Relaxed structures from a DFT study of interstitial Cr in WS2 (P63/mmc)

They can include metastable forms and reference structures, such as a clean host or a free molecule. Learned potentials proposed many of the starting structures, and made any amorphous part.

A periodic cell (CrS36W18, charge +4, atomic moments summing to 1.8 μB), relaxed in r2SCAN+rVV10:
55
Lattice="9.5115 0 0 4.7557 8.2372 0 0 0 12.4942" pbc="T T T"
S 1.569 0.908 1.579
S 4.758 0.917 1.563
S 7.939 0.914 1.57
S 3.169 3.668 1.56
S 6.352 3.669 1.554
S 9.514 3.675 1.576
S 4.757 6.43 1.579
S 7.936 6.409 1.58
S 11.094 6.411 1.581
W 3.181 1.84 3.113
W 6.325 1.841 3.115
W 9.505 1.85 3.148
W 4.756 4.558 3.112
W 7.919 4.574 3.132
W 11.098 4.575 3.133
W 9.509 7.328 3.136
W 6.349 7.31 3.152
W 12.666 7.314 3.151
S 1.599 0.929 4.679
S 4.759 0.94 4.683
S 7.916 0.93 4.681
S 3.187 3.66 4.68
S 6.331 3.659 4.682
S 9.515 3.674 4.695
S 4.757 6.395 4.686
S 7.935 6.408 4.697
S 11.095 6.409 4.698
S 3.172 1.828 7.79
S 6.332 1.829 7.79
S 9.51 1.843 7.801
S 4.752 4.563 7.792
S 7.936 4.578 7.805
S 11.08 4.577 7.808
S 6.351 7.307 7.806
S 9.508 7.298 7.805
S 12.667 7.308 7.808
W 1.601 0.922 9.337
W 7.918 0.927 9.335
W 4.762 6.387 9.339
W 4.758 0.909 9.351
W 3.168 3.663 9.355
W 6.347 3.663 9.355
W 9.51 3.679 9.375
W 7.942 6.396 9.372
W 11.086 6.397 9.375
S 3.172 1.827 10.906
S 6.331 1.828 10.907
S 9.51 1.807 10.908
S 4.753 4.562 10.911
S 7.915 4.568 10.934
S 11.097 4.569 10.928
S 6.328 7.324 10.919
S 9.508 7.32 10.925
S 12.699 7.33 10.908
Cr 9.506 0 12.492

A periodic cell (CrS36W18, charge +4, atomic moments summing to 3.5 μB), relaxed in r2SCAN+rVV10:
55
Lattice="9.5115 0 0 4.7557 8.2372 0 0 0 12.4942" pbc="T T T"
S 4.753 0.916 1.629
S 7.938 0.923 1.64
S 3.168 3.66 1.627
S 6.345 3.663 1.617
S 9.513 3.666 1.638
S 4.764 6.429 1.642
S 7.93 6.409 1.64
S 11.092 6.406 1.639
S 1.605 0.932 1.659
W 3.184 1.839 3.2
W 6.322 1.836 3.182
W 9.511 1.843 3.214
W 4.751 4.561 3.176
W 7.915 4.571 3.191
W 11.094 4.573 3.194
W 6.35 7.321 3.214
W 9.506 7.324 3.197
W 12.665 7.315 3.207
S 1.598 0.929 4.749
S 4.765 0.928 4.745
S 7.917 0.927 4.736
S 3.181 3.672 4.741
S 6.33 3.661 4.734
S 9.511 3.675 4.748
S 4.755 6.401 4.735
S 7.932 6.407 4.748
S 11.094 6.41 4.748
S 3.173 1.827 7.74
S 6.334 1.83 7.739
S 4.756 4.563 7.74
S 11.085 4.565 7.746
S 9.502 7.309 7.742
S 12.669 7.308 7.738
S 9.511 1.836 7.753
S 7.937 4.576 7.754
S 6.35 7.311 7.752
W 1.602 0.922 9.281
W 4.761 0.913 9.291
W 7.917 0.916 9.273
W 3.173 3.664 9.293
W 6.352 3.666 9.296
W 9.516 3.676 9.311
W 4.755 6.394 9.273
W 7.944 6.401 9.306
W 11.083 6.397 9.288
S 3.175 1.831 10.849
S 6.337 1.829 10.848
S 9.503 1.808 10.847
S 4.754 4.572 10.85
S 6.328 7.314 10.848
S 12.661 7.305 10.828
S 7.922 4.574 10.871
S 11.099 4.577 10.861
S 9.514 7.321 10.858
Cr 14.265 8.236 12.491

A periodic cell (CrS36W18, charge +2, atomic moments summing to 3.5 μB), relaxed in r2SCAN+rVV10:
55
Lattice="9.5115 0 0 4.7557 8.2372 0 0 0 12.4942" pbc="T T T"
S 1.608 0.937 1.615
S 4.751 0.918 1.59
S 7.938 0.926 1.602
S 3.166 3.66 1.588
S 6.345 3.666 1.576
S 9.514 3.667 1.593
S 4.764 6.426 1.599
S 7.93 6.412 1.593
S 11.092 6.409 1.594
W 6.325 1.836 3.137
W 4.751 4.562 3.132
W 7.918 4.574 3.144
W 3.182 1.839 3.159
W 9.51 1.84 3.166
W 11.094 4.574 3.151
W 6.349 7.321 3.164
W 9.507 7.323 3.151
W 12.666 7.318 3.16
S 1.596 0.926 4.716
S 4.766 0.922 4.712
S 7.917 0.925 4.705
S 3.181 3.673 4.711
S 6.331 3.661 4.7
S 9.509 3.672 4.711
S 4.755 6.399 4.7
S 7.931 6.404 4.712
S 11.094 6.408 4.713
S 3.173 1.829 7.775
S 6.336 1.833 7.776
S 9.512 1.838 7.787
S 4.758 4.565 7.776
S 7.936 4.577 7.787
S 11.086 4.564 7.776
S 6.35 7.313 7.782
S 9.5 7.315 7.775
S 12.671 7.312 7.772
W 1.601 0.919 9.328
W 4.76 0.915 9.337
W 7.918 0.916 9.323
W 3.173 3.663 9.337
W 6.349 3.664 9.343
W 4.757 6.397 9.322
W 11.084 6.398 9.329
W 9.516 3.675 9.355
W 7.941 6.401 9.351
S 3.174 1.829 10.894
S 6.337 1.825 10.895
S 9.503 1.81 10.889
S 4.753 4.57 10.895
S 7.922 4.571 10.911
S 11.1 4.577 10.9
S 6.328 7.312 10.886
S 9.516 7.319 10.897
S 12.658 7.3 10.871
Cr 14.263 8.235 12.491

A periodic cell (CrS36W18, atomic moments summing to 1.7 μB), relaxed in r2SCAN+rVV10:
55
Lattice="9.5115 0 0 4.7557 8.2372 0 0 0 12.4942" pbc="T T T"
Cr 3.094 1.846 0.477
S 1.49 0.853 1.598
S 4.799 0.911 1.613
S 7.922 0.918 1.636
S 3.196 3.735 1.605
S 6.344 3.669 1.631
S 9.514 3.66 1.623
S 4.762 6.408 1.633
S 7.929 6.407 1.626
S 11.101 6.412 1.63
W 3.183 1.828 3.205
W 6.345 1.837 3.196
W 9.49 1.834 3.201
W 4.766 4.593 3.206
W 7.93 4.573 3.183
W 11.087 4.569 3.191
W 6.34 7.296 3.208
W 9.502 7.312 3.199
W 12.685 7.316 3.19
S 1.592 0.919 4.745
S 4.766 0.91 4.75
S 3.174 3.664 4.749
S 11.098 6.405 4.747
S 7.925 0.912 4.758
S 6.358 3.666 4.756
S 9.509 3.667 4.753
S 4.757 6.413 4.768
S 7.939 6.396 4.756
S 3.171 1.829 7.743
S 6.359 1.837 7.739
S 9.5 1.833 7.746
S 4.773 4.583 7.739
S 11.079 4.582 7.741
S 6.338 7.307 7.744
S 9.512 7.302 7.74
S 7.928 4.575 7.766
S 12.681 7.319 7.759
W 1.567 0.903 9.286
W 4.788 0.9 9.279
W 7.929 0.92 9.317
W 3.175 3.695 9.278
W 6.342 3.661 9.316
W 9.52 3.658 9.318
W 4.763 6.405 9.315
W 7.928 6.416 9.318
W 11.095 6.405 9.312
S 3.187 1.834 10.788
S 6.332 1.821 10.87
S 9.517 1.819 10.876
S 4.745 4.571 10.87
S 7.925 4.575 10.879
S 11.105 4.573 10.871
S 6.336 7.329 10.874
S 9.514 7.326 10.871
S 12.678 7.318 10.876

A periodic cell (CrS36W18, atomic moments summing to 3.5 μB), relaxed in r2SCAN+rVV10:
55
Lattice="9.5115 0 0 4.7557 8.2372 0 0 0 12.4942" pbc="T T T"
S 1.582 0.931 1.614
S 4.76 0.926 1.597
S 7.93 0.939 1.615
S 3.181 3.658 1.609
S 6.335 3.663 1.605
S 9.514 3.675 1.592
S 4.762 6.385 1.606
S 7.936 6.409 1.596
S 11.094 6.412 1.596
W 3.181 1.824 3.172
W 6.321 1.834 3.174
W 9.506 1.868 3.18
W 4.751 4.567 3.177
W 7.926 4.573 3.162
W 11.091 4.575 3.16
W 6.343 7.309 3.167
W 9.509 7.339 3.159
W 12.675 7.312 3.164
S 1.582 0.916 4.724
S 4.76 0.921 4.736
S 7.93 0.917 4.722
S 3.174 3.658 4.729
S 6.344 3.666 4.733
S 9.515 3.684 4.733
S 4.758 6.409 4.724
S 7.937 6.411 4.722
S 11.095 6.413 4.719
S 3.171 1.824 7.769
S 6.33 1.826 7.766
S 9.509 1.828 7.764
S 4.752 4.553 7.755
S 7.922 4.572 7.755
S 11.093 4.579 7.758
S 6.337 7.32 7.766
S 9.507 7.316 7.751
S 12.685 7.321 7.763
W 1.591 0.925 9.324
W 4.758 0.898 9.328
W 7.924 0.928 9.321
W 3.176 3.663 9.327
W 6.341 3.664 9.325
W 9.516 3.67 9.311
W 4.761 6.369 9.307
W 7.945 6.404 9.314
W 11.086 6.413 9.315
S 3.173 1.825 10.891
S 6.331 1.828 10.892
S 9.505 1.853 10.882
S 4.753 4.562 10.895
S 7.931 4.574 10.882
S 11.086 4.579 10.878
S 6.336 7.298 10.874
S 9.507 7.31 10.89
S 12.684 7.305 10.873
Cr 9.508 0.001 12.49

A periodic cell (CrS36W18, charge -2), relaxed in r2SCAN+rVV10:
55
Lattice="9.5115 0 0 4.7557 8.2372 0 0 0 12.4942" pbc="T T T"
Cr 3.145 1.83 0.494
S 1.575 0.917 1.572
S 7.933 0.936 1.63
S 4.747 0.95 1.584
S 3.194 3.644 1.575
S 6.33 3.659 1.61
S 9.536 3.661 1.624
S 4.771 6.405 1.621
S 7.939 6.426 1.625
S 11.1 6.405 1.621
W 6.33 1.837 3.18
W 9.503 1.836 3.198
W 4.748 4.568 3.177
W 7.921 4.569 3.161
W 11.096 4.577 3.198
W 6.334 7.315 3.187
W 9.517 7.316 3.192
W 12.677 7.313 3.172
W 3.16 1.811 3.26
S 7.916 0.907 4.735
S 6.351 3.67 4.734
S 9.502 3.674 4.737
S 4.746 6.406 4.735
S 7.931 6.398 4.729
S 11.112 6.415 4.743
S 1.559 0.901 4.758
S 4.777 0.904 4.752
S 3.173 3.673 4.753
S 6.358 1.843 7.746
S 9.497 1.837 7.749
S 6.335 7.303 7.747
S 9.511 7.297 7.747
S 3.17 1.831 7.751
S 4.777 4.578 7.751
S 7.93 4.577 7.78
S 11.074 4.581 7.751
S 12.681 7.321 7.772
W 1.571 0.906 9.287
W 4.781 0.901 9.28
W 7.929 0.931 9.324
W 3.172 3.689 9.287
W 6.342 3.657 9.326
W 9.526 3.651 9.328
W 4.769 6.402 9.323
W 7.926 6.429 9.326
W 11.09 6.403 9.317
S 3.176 1.828 10.867
S 6.317 1.818 10.881
S 9.529 1.812 10.886
S 4.739 4.562 10.881
S 7.927 4.579 10.882
S 11.112 4.566 10.881
S 6.332 7.344 10.884
S 9.513 7.339 10.878
S 12.678 7.319 10.877

A periodic cell (CrS36W18, charge -4), relaxed in r2SCAN+rVV10:
55
Lattice="9.5115 0 0 4.7557 8.2372 0 0 0 12.4942" pbc="T T T"
Cr 3.156 1.826 0.519
S 1.525 0.889 1.504
S 4.801 0.915 1.519
S 3.189 3.692 1.527
S 7.922 0.948 1.645
S 6.343 3.664 1.609
S 9.53 3.657 1.619
S 4.773 6.397 1.644
S 7.932 6.426 1.623
S 11.094 6.404 1.65
W 3.163 1.825 3.184
W 9.51 1.848 3.211
W 6.321 1.862 3.205
W 4.772 4.549 3.203
W 7.926 4.577 3.179
W 11.085 4.557 3.21
W 6.355 7.306 3.215
W 9.491 7.309 3.215
W 12.677 7.322 3.183
S 1.601 0.923 4.745
S 4.736 0.921 4.744
S 7.914 0.911 4.748
S 3.172 3.642 4.744
S 4.745 6.405 4.749
S 11.112 6.412 4.75
S 6.361 3.674 4.765
S 9.498 3.666 4.756
S 7.925 6.394 4.757
S 3.172 1.83 7.744
S 6.357 1.844 7.74
S 9.493 1.831 7.739
S 4.776 4.578 7.747
S 11.08 4.58 7.748
S 6.33 7.306 7.73
S 9.514 7.301 7.738
S 7.935 4.576 7.779
S 12.677 7.32 7.769
W 1.572 0.903 9.278
W 4.774 0.9 9.276
W 7.926 0.928 9.32
W 9.535 3.642 9.324
W 3.171 3.681 9.284
W 6.343 3.658 9.32
W 4.773 6.408 9.318
W 7.922 6.439 9.315
W 11.086 6.403 9.314
S 3.163 1.827 10.919
S 6.31 1.821 10.879
S 9.538 1.804 10.889
S 4.739 4.564 10.877
S 7.934 4.583 10.873
S 11.115 4.563 10.882
S 9.506 7.344 10.879
S 12.677 7.319 10.877
S 6.338 7.353 10.888

A periodic cell (CrS36W18, charge -3, atomic moments summing to 0.9 μB), relaxed in r2SCAN+rVV10:
55
Lattice="9.5115 0 0 4.7557 8.2372 0 0 0 12.4942" pbc="T T T"
Cr 3.164 1.823 0.504
S 1.461 0.851 1.526
S 4.839 0.896 1.543
S 3.193 3.728 1.54
S 7.907 0.935 1.65
S 6.348 3.676 1.603
S 9.51 3.662 1.605
S 4.759 6.391 1.63
S 7.934 6.405 1.609
S 11.098 6.399 1.621
W 3.184 1.835 3.176
W 9.502 1.848 3.195
W 6.326 1.881 3.21
W 4.791 4.565 3.209
W 7.925 4.576 3.176
W 11.079 4.562 3.189
W 6.349 7.305 3.187
W 9.506 7.307 3.191
W 12.674 7.305 3.178
S 1.601 0.923 4.726
S 4.747 0.911 4.742
S 7.92 0.913 4.743
S 3.171 3.657 4.739
S 9.502 3.664 4.749
S 4.761 6.416 4.748
S 7.927 6.403 4.742
S 11.09 6.402 4.736
S 6.365 3.682 4.777
S 9.497 1.83 7.741
S 11.079 4.592 7.746
S 6.328 7.303 7.734
S 3.169 1.83 7.761
S 6.358 1.844 7.753
S 4.773 4.579 7.757
S 7.941 4.581 7.791
S 9.517 7.3 7.751
S 12.678 7.323 7.77
W 1.546 0.882 9.289
W 4.792 0.891 9.289
W 7.932 0.924 9.328
W 9.547 3.641 9.33
W 3.15 3.706 9.29
W 6.348 3.663 9.331
W 4.762 6.409 9.327
W 7.914 6.444 9.328
W 11.094 6.402 9.326
S 3.162 1.822 10.842
S 6.332 1.825 10.887
S 9.524 1.807 10.9
S 4.742 4.569 10.879
S 7.938 4.581 10.884
S 11.107 4.575 10.9
S 6.327 7.333 10.905
S 9.517 7.33 10.891
S 12.679 7.322 10.894

A periodic cell (CrS36W18, charge -1, atomic moments summing to 2.5 μB), relaxed in r2SCAN+rVV10:
55
Lattice="9.5115 0 0 4.7557 8.2372 0 0 0 12.4942" pbc="T T T"
Cr 3.127 1.831 0.479
S 1.471 0.849 1.572
S 4.83 0.893 1.606
S 7.927 0.92 1.645
S 6.343 3.664 1.642
S 9.509 3.663 1.628
S 3.191 3.754 1.593
S 4.758 6.407 1.64
S 7.929 6.404 1.63
S 11.101 6.409 1.635
W 3.2 1.837 3.213
W 6.347 1.829 3.208
W 9.494 1.841 3.211
W 4.758 4.586 3.207
W 7.926 4.572 3.193
W 11.083 4.573 3.205
W 6.341 7.3 3.207
W 9.504 7.311 3.207
W 12.682 7.319 3.196
S 1.604 0.927 4.741
S 4.759 0.91 4.76
S 7.93 0.912 4.769
S 3.168 3.661 4.758
S 6.351 3.667 4.763
S 9.504 3.667 4.763
S 4.756 6.415 4.769
S 7.93 6.399 4.761
S 11.094 6.405 4.759
S 3.172 1.831 7.736
S 6.361 1.839 7.732
S 9.496 1.833 7.736
S 4.777 4.585 7.734
S 11.077 4.584 7.735
S 6.337 7.307 7.736
S 9.515 7.299 7.733
S 7.929 4.574 7.765
S 12.68 7.319 7.757
W 1.562 0.906 9.276
W 4.79 0.893 9.268
W 7.928 0.921 9.313
W 3.171 3.702 9.27
W 6.339 3.657 9.31
W 9.524 3.652 9.314
W 4.763 6.407 9.311
W 7.929 6.422 9.313
W 11.093 6.404 9.309
S 3.179 1.832 10.787
S 6.327 1.821 10.869
S 9.519 1.816 10.875
S 4.744 4.57 10.867
S 7.925 4.575 10.872
S 11.107 4.571 10.871
S 6.335 7.334 10.87
S 9.513 7.33 10.87
S 12.679 7.319 10.875

A periodic cell (CrS36W18, charge +1, atomic moments summing to 4.2 μB), relaxed in r2SCAN+rVV10:
55
Lattice="9.5115 0 0 4.7557 8.2372 0 0 0 12.4942" pbc="T T T"
S 1.6 0.929 1.622
S 4.759 0.926 1.617
S 7.914 0.933 1.622
S 3.176 3.666 1.617
S 6.343 3.667 1.615
S 9.514 3.67 1.612
S 4.76 6.391 1.623
S 7.931 6.413 1.612
S 11.097 6.412 1.611
W 3.176 1.837 3.18
W 6.326 1.839 3.182
W 9.507 1.839 3.178
W 4.753 4.561 3.183
W 7.922 4.577 3.171
W 11.096 4.576 3.17
W 6.344 7.318 3.178
W 9.508 7.326 3.17
W 12.672 7.319 3.177
S 1.589 0.922 4.729
S 4.757 0.922 4.737
S 7.926 0.921 4.73
S 3.172 3.665 4.738
S 6.348 3.669 4.74
S 9.515 3.669 4.73
S 4.757 6.409 4.73
S 7.931 6.412 4.73
S 11.098 6.412 4.729
S 7.919 4.569 7.747
S 11.095 4.572 7.749
S 3.169 1.826 7.759
S 6.335 1.826 7.758
S 9.51 1.829 7.757
S 4.752 4.568 7.758
S 6.341 7.316 7.758
S 9.509 7.316 7.75
S 12.677 7.316 7.758
W 1.595 0.919 9.311
W 4.759 0.911 9.317
W 7.923 0.919 9.309
W 3.171 3.661 9.317
W 6.345 3.661 9.316
W 9.514 3.676 9.305
W 4.76 6.399 9.309
W 7.941 6.399 9.305
W 11.09 6.4 9.307
S 3.17 1.825 10.876
S 6.336 1.825 10.876
S 9.506 1.846 10.865
S 4.753 4.567 10.876
S 7.924 4.57 10.873
S 11.091 4.571 10.871
S 6.353 7.304 10.866
S 9.508 7.311 10.871
S 12.666 7.308 10.865
Cr 14.264 8.235 12.492

A periodic cell (CrS36W18, charge +1, atomic moments summing to 4 μB), relaxed in r2SCAN+rVV10:
55
Lattice="9.5115 0 0 4.7557 8.2372 0 0 0 12.4942" pbc="T T T"
S 1.578 0.904 1.427
S 4.727 0.901 1.43
S 7.905 0.891 1.446
S 3.149 3.634 1.429
S 6.323 3.642 1.43
S 9.488 3.644 1.43
S 4.732 6.389 1.445
S 7.907 6.383 1.429
S 11.082 6.391 1.448
W 3.149 1.81 3.004
W 6.299 1.815 2.987
W 9.508 1.815 2.984
W 4.73 4.532 2.986
W 11.075 4.533 2.987
W 7.901 4.552 2.999
W 6.335 7.313 2.983
W 9.472 7.312 2.986
W 12.659 7.298 2.999
S 7.91 0.989 4.544
S 4.822 6.341 4.542
S 11 6.344 4.549
S 1.57 0.898 4.559
S 4.734 0.898 4.563
S 3.152 3.639 4.564
S 6.32 3.64 4.558
S 9.494 3.639 4.555
S 7.906 6.391 4.554
Cr 12.681 7.304 5.822
S 3.141 1.826 7.876
S 6.319 1.821 7.885
S 9.471 1.82 7.886
S 4.726 4.581 7.885
S 7.894 4.569 7.874
S 11.064 4.582 7.887
S 6.301 7.31 7.887
S 9.49 7.309 7.887
S 12.65 7.316 8.05
W 1.558 0.913 9.438
W 4.733 0.911 9.439
W 3.144 3.664 9.439
W 6.311 3.657 9.438
W 9.487 3.657 9.436
W 7.899 6.407 9.436
W 7.899 0.953 9.489
W 4.763 6.386 9.49
W 11.037 6.386 9.491
S 3.142 1.826 10.989
S 6.293 1.838 11.016
S 9.501 1.838 11.014
S 4.729 4.548 11.015
S 11.061 4.548 11.014
S 7.895 4.569 10.99
S 6.333 7.326 11.014
S 9.459 7.322 11.015
S 12.652 7.317 11.028

A periodic cell (CrS76W38, charge +2, atomic moments summing to 3.5 μB), relaxed in r2SCAN+rVV10:
115
Lattice="-11.0967 -8.2372 0 -12.6819 5.4914 0 -6.341 0 -12.4942" pbc="T T T"
S -15.864 -7.319 -10.895
S -23.777 -4.566 -10.912
S -20.611 -4.562 -10.906
S -17.435 -4.569 -10.906
S -14.254 -4.56 -10.918
S -25.348 -1.823 -10.918
S -22.185 -1.825 -10.915
S -19.015 -1.83 -10.912
S -15.843 -1.829 -10.914
S -12.672 -1.817 -10.914
S -9.508 -1.821 -10.905
S -23.767 0.926 -10.917
S -20.604 0.912 -10.912
S -17.428 0.908 -10.911
S -14.266 0.923 -10.912
S -11.103 0.928 -10.906
S -7.955 0.933 -10.877
S -19.03 3.651 -10.883
S -15.848 3.664 -10.907
W -14.244 -6.39 -9.362
W -25.361 -3.651 -9.352
W -15.843 -3.658 -9.352
W -22.192 -3.649 -9.35
W -12.672 -3.65 -9.358
W -23.769 -0.907 -9.358
W -20.602 -0.912 -9.353
W -17.428 -0.916 -9.351
W -14.261 -0.908 -9.353
W -22.185 1.837 -9.351
W -17.443 -6.387 -9.326
W -19.019 -3.655 -9.346
W -11.092 -0.904 -9.347
W -7.935 -0.912 -9.322
W -19.016 1.81 -9.343
W -15.85 1.834 -9.348
W -12.684 1.84 -9.349
W -9.533 1.853 -9.332
W -17.426 4.571 -9.329
S -15.836 -7.309 -7.791
S -20.611 -4.558 -7.78
S -17.43 -4.561 -7.78
S -14.251 -4.571 -7.794
S -11.089 -4.569 -7.794
S -25.355 -1.816 -7.793
S -22.189 -1.82 -7.792
S -19.016 -1.824 -7.789
S -15.842 -1.828 -7.791
S -12.677 -1.823 -7.791
S -9.515 -1.828 -7.778
S -20.601 0.914 -7.786
S -17.43 0.91 -7.784
S -14.266 0.92 -7.789
S -11.106 0.927 -7.78
S -7.935 0.929 -7.774
S -19.018 3.652 -7.78
S -15.841 3.663 -7.781
S -12.682 3.673 -7.789
S -17.438 -6.418 -4.703
S -14.278 -6.409 -4.712
S -11.101 -6.398 -4.713
S -22.184 -3.675 -4.719
S -19.013 -3.672 -4.713
S -15.853 -3.665 -4.703
S -12.689 -3.656 -4.708
S -9.518 -3.659 -4.707
S -20.604 -0.917 -4.714
S -17.442 -0.922 -4.701
S -14.277 -0.917 -4.701
S -11.103 -0.922 -4.703
S -7.93 -0.926 -4.701
S -4.764 -0.93 -4.699
S -19.03 1.823 -4.698
S -15.868 1.825 -4.699
S -12.689 1.815 -4.713
S -9.509 1.812 -4.713
S -14.283 4.563 -4.702
W -12.694 -7.317 -3.164
W -20.587 -4.599 -3.16
W -22.184 -1.833 -3.171
W -12.677 3.641 -3.167
W -17.435 -4.586 -3.143
W -14.269 -4.58 -3.144
W -11.103 -4.556 -3.149
W -7.935 -4.583 -3.142
W -19.027 -1.842 -3.146
W -15.858 -1.837 -3.139
W -12.691 -1.83 -3.141
W -9.517 -1.834 -3.139
W -6.35 -1.839 -3.134
W -17.448 0.904 -3.135
W -14.276 0.912 -3.14
W -11.1 0.909 -3.146
W -7.927 0.903 -3.142
W -4.758 0.905 -3.141
W -15.875 3.644 -3.131
S -14.271 -6.41 -1.585
S -11.089 -6.397 -1.609
S -22.165 -3.678 -1.615
S -19.017 -3.674 -1.587
S -15.853 -3.669 -1.58
S -12.691 -3.654 -1.582
S -9.515 -3.658 -1.58
S -6.353 -3.671 -1.575
S -20.611 -0.925 -1.588
S -17.447 -0.929 -1.579
S -14.276 -0.917 -1.578
S -11.104 -0.916 -1.58
S -7.934 -0.921 -1.577
S -4.772 -0.923 -1.574
S -15.865 1.814 -1.574
S -12.684 1.824 -1.586
S -9.508 1.817 -1.586
S -6.342 1.821 -1.581
S -14.255 4.573 -1.599
Cr -0.002 -0.001 0.001

A periodic cell (CrS76W38, charge -1, atomic moments summing to 2.5 μB), relaxed in r2SCAN+rVV10:
115
Lattice="-11.0967 -8.2372 0 -12.6819 5.4914 0 -6.341 0 -12.4942" pbc="T T T"
Cr -26.985 -0.908 -12.012
S -15.966 -7.39 -10.894
S -23.782 -4.583 -10.857
S -20.612 -4.576 -10.865
S -17.445 -4.572 -10.861
S -14.263 -4.461 -10.883
S -25.284 -1.875 -10.873
S -22.189 -1.827 -10.858
S -19.022 -1.83 -10.869
S -15.857 -1.828 -10.859
S -12.676 -1.823 -10.859
S -9.509 -1.829 -10.863
S -23.779 0.918 -10.86
S -20.609 0.917 -10.866
S -17.437 0.915 -10.867
S -14.268 0.912 -10.865
S -11.096 0.915 -10.867
S -7.933 0.92 -10.858
S -19.027 3.654 -10.86
S -15.855 3.657 -10.861
W -17.463 -6.385 -9.278
W -14.236 -6.409 -9.283
W -25.372 -3.678 -9.281
W -22.194 -3.662 -9.302
W -19.028 -3.658 -9.302
W -15.881 -3.653 -9.279
W -12.666 -3.648 -9.284
W -23.771 -0.906 -9.284
W -20.603 -0.914 -9.302
W -17.439 -0.913 -9.302
W -14.266 -0.916 -9.301
W -11.095 -0.912 -9.299
W -7.925 -0.914 -9.299
W -22.193 1.831 -9.301
W -19.025 1.83 -9.3
W -15.853 1.828 -9.302
W -12.681 1.825 -9.301
W -9.516 1.829 -9.299
W -17.439 4.549 -9.283
S -15.844 -7.315 -7.744
S -20.611 -4.575 -7.741
S -17.455 -4.565 -7.722
S -14.27 -4.577 -7.734
S -11.088 -4.57 -7.724
S -25.356 -1.838 -7.724
S -22.186 -1.831 -7.737
S -19.023 -1.829 -7.74
S -15.856 -1.822 -7.732
S -12.68 -1.82 -7.73
S -9.511 -1.83 -7.739
S -20.608 0.916 -7.74
S -17.438 0.915 -7.74
S -14.268 0.914 -7.739
S -11.098 0.915 -7.736
S -7.935 0.915 -7.728
S -15.853 3.646 -7.723
S -19.03 3.656 -7.729
S -12.68 3.653 -7.736
S -17.435 -6.416 -4.684
S -14.276 -6.406 -4.683
S -11.129 -6.4 -4.725
S -22.204 -3.691 -4.727
S -19.014 -3.694 -4.731
S -15.847 -3.666 -4.688
S -12.69 -3.656 -4.686
S -9.534 -3.636 -4.728
S -20.609 -0.915 -4.746
S -17.405 -0.908 -4.731
S -14.259 -0.914 -4.683
S -11.103 -0.909 -4.682
S -7.928 -0.909 -4.688
S -4.751 -0.908 -4.683
S -15.845 1.834 -4.686
S -12.686 1.823 -4.682
S -9.515 1.82 -4.686
S -19.003 1.856 -4.731
S -14.274 4.573 -4.687
W -7.925 -4.536 -3.204
W -18.987 -1.852 -3.207
W -22.225 -1.85 -3.199
W -12.686 -7.319 -3.131
W -20.609 -4.569 -3.148
W -17.44 -4.579 -3.134
W -14.268 -4.579 -3.12
W -11.09 -4.579 -3.148
W -15.851 -1.828 -3.134
W -12.681 -1.829 -3.117
W -9.515 -1.83 -3.131
W -6.34 -1.83 -3.133
W -17.448 0.911 -3.15
W -14.268 0.913 -3.117
W -11.1 0.917 -3.117
W -7.926 0.916 -3.121
W -4.756 0.916 -3.115
W -15.855 3.662 -3.12
W -12.681 3.659 -3.131
S -20.597 -0.918 -1.72
S -14.263 -6.408 -1.555
S -11.079 -6.414 -1.59
S -15.859 -3.658 -1.565
S -12.669 -3.669 -1.565
S -9.495 -3.674 -1.591
S -6.359 -3.674 -1.589
S -22.19 -3.641 -1.589
S -19.026 -3.64 -1.593
S -17.458 -0.924 -1.593
S -14.273 -0.919 -1.557
S -11.093 -0.917 -1.556
S -7.928 -0.92 -1.563
S -4.761 -0.92 -1.557
S -15.87 1.822 -1.567
S -12.685 1.836 -1.556
S -9.512 1.846 -1.565
S -6.345 1.836 -1.557
S -14.264 4.579 -1.563
